Relaxed structures: HfTaNbN3

In HfTaNbN3, every Nb atom was replaced by V or W. Each began in the structure of HfTaNbN3, and the atoms and the lattice relaxed within its symmetry.

HfTaNbN3 (P3m1), unstable to distortion according to a learned potential, relaxed in MS2 (VASP):
{"group": "P3m1", "cell": {"a": 3.128, "c": 7.748}, "sites": [["Hf", "1b", "1/3", "2/3", 0.1678], ["N", "1a", 0, 0, 0.0065], ["N", "1b", "1/3", "2/3", 0.6561], ["N", "1c", "2/3", "1/3", 0.3362], ["Nb", "1c", "2/3", "1/3", 0.8334], ["Ta", "1a", 0, 0, 0.4999]]}

HfTaNbN3 (P3m1), unstable to distortion according to a learned potential, relaxed in WC (SIESTA):
{"group": "P3m1", "cell": {"a": 3.132, "c": 7.686}, "sites": [["Hf", "1b", "1/3", "2/3", 0.1664], ["N", "1a", 0, 0, 0.0003], ["N", "1b", "1/3", "2/3", 0.6607], ["N", "1c", "2/3", "1/3", 0.338], ["Nb", "1c", "2/3", "1/3", 0.8321], ["Ta", "1a", 0, 0, 0.5025]]}

HfTaVN3 (P3m1), unstable to distortion according to a learned potential, relaxed in r2SCAN (VASP):
{"group": "P3m1", "cell": {"a": 3.099, "c": 7.448}, "sites": [["Hf", "1b", "1/3", "2/3", 0.1574], ["N", "1a", 0, 0, 0.9877], ["N", "1b", "1/3", "2/3", 0.6761], ["N", "1c", "2/3", "1/3", 0.3366], ["Ta", "1a", 0, 0, 0.5112], ["V", "1c", "2/3", "1/3", 0.831]]}

HfTaVN3 (P3m1), unstable to distortion according to a learned potential, relaxed in MS2 (VASP):
{"group": "P3m1", "cell": {"a": 3.088, "c": 7.434}, "sites": [["Hf", "1b", "1/3", "2/3", 0.1574], ["N", "1a", 0, 0, 0.9874], ["N", "1b", "1/3", "2/3", 0.6754], ["N", "1c", "2/3", "1/3", 0.337], ["Ta", "1a", 0, 0, 0.5107], ["V", "1c", "2/3", "1/3", 0.8321]]}

HfTaVN3 (P3m1), unstable to distortion according to a learned potential, relaxed in WC (SIESTA):
{"group": "P3m1", "cell": {"a": 3.087, "c": 7.443}, "sites": [["Hf", "1b", "1/3", "2/3", 0.158], ["N", "1a", 0, 0, 0.9843], ["N", "1b", "1/3", "2/3", 0.6774], ["N", "1c", "2/3", "1/3", 0.3383], ["Ta", "1a", 0, 0, 0.5105], ["V", "1c", "2/3", "1/3", 0.8314]]}

HfTaWN3 (P3m1), unstable to distortion according to a learned potential, relaxed in PBEsol (VASP):
{"group": "P3m1", "cell": {"a": 3.088, "c": 7.68}, "sites": [["Hf", "1b", "1/3", "2/3", 0.1664], ["N", "1a", 0, 0, 0.9955], ["N", "1b", "1/3", "2/3", 0.6687], ["N", "1c", "2/3", "1/3", 0.3339], ["Ta", "1a", 0, 0, 0.4976], ["W", "1c", "2/3", "1/3", 0.8378]]}

HfTaWN3 (P3m1), unstable to distortion according to a learned potential, relaxed in MS2 (VASP):
{"group": "P3m1", "cell": {"a": 3.087, "c": 7.705}, "sites": [["Hf", "1b", "1/3", "2/3", 0.1662], ["N", "1a", 0, 0, 0.9969], ["N", "1b", "1/3", "2/3", 0.6687], ["N", "1c", "2/3", "1/3", 0.3326], ["Ta", "1a", 0, 0, 0.4971], ["W", "1c", "2/3", "1/3", 0.8384]]}

HfTaWN3 (P3m1), unstable to distortion according to a learned potential, relaxed in WC (SIESTA):
{"group": "P3m1", "cell": {"a": 3.1, "c": 7.716}, "sites": [["Hf", "1b", "1/3", "2/3", 0.1673], ["N", "1a", 0, 0, 0.9956], ["N", "1b", "1/3", "2/3", 0.6675], ["N", "1c", "2/3", "1/3", 0.3347], ["Ta", "1a", 0, 0, 0.4974], ["W", "1c", "2/3", "1/3", 0.8374]]}

HfTaVN3 (P3m1), held on the lattice of HfTaNbN3, relaxed in r2SCAN (VASP):
{"group": "P3m1", "cell": {"a": 3.136, "c": 7.724}, "sites": [["Hf", "1b", "1/3", "2/3", 0.1574], ["N", "1a", 0, 0, 0.9903], ["N", "1b", "1/3", "2/3", 0.6721], ["N", "1c", "2/3", "1/3", 0.3348], ["Ta", "1a", 0, 0, 0.5094], ["V", "1c", "2/3", "1/3", 0.8359]]}

HfTaVN3 (P3m1), held on the lattice of HfTaNbN3, relaxed in PBEsol (VASP):
{"group": "P3m1", "cell": {"a": 3.12, "c": 7.654}, "sites": [["Hf", "1b", "1/3", "2/3", 0.1579], ["N", "1a", 0, 0, 0.9862], ["N", "1b", "1/3", "2/3", 0.6748], ["N", "1c", "2/3", "1/3", 0.3367], ["Ta", "1a", 0, 0, 0.5096], ["V", "1c", "2/3", "1/3", 0.8347]]}

HfTaVN3 (P3m1), held on the lattice of HfTaNbN3, relaxed in MS2 (VASP):
{"group": "P3m1", "cell": {"a": 3.128, "c": 7.749}, "sites": [["Hf", "1b", "1/3", "2/3", 0.1575], ["N", "1a", 0, 0, 0.991], ["N", "1b", "1/3", "2/3", 0.6714], ["N", "1c", "2/3", "1/3", 0.3356], ["Ta", "1a", 0, 0, 0.5089], ["V", "1c", "2/3", "1/3", 0.8356]]}

HfTaVN3 (P3m1), held on the lattice of HfTaNbN3, relaxed in WC (SIESTA):
{"group": "P3m1", "cell": {"a": 3.133, "c": 7.684}, "sites": [["Hf", "1b", "1/3", "2/3", 0.1583], ["N", "1a", 0, 0, 0.9862], ["N", "1b", "1/3", "2/3", 0.674], ["N", "1c", "2/3", "1/3", 0.3376], ["Ta", "1a", 0, 0, 0.5097], ["V", "1c", "2/3", "1/3", 0.8342]]}
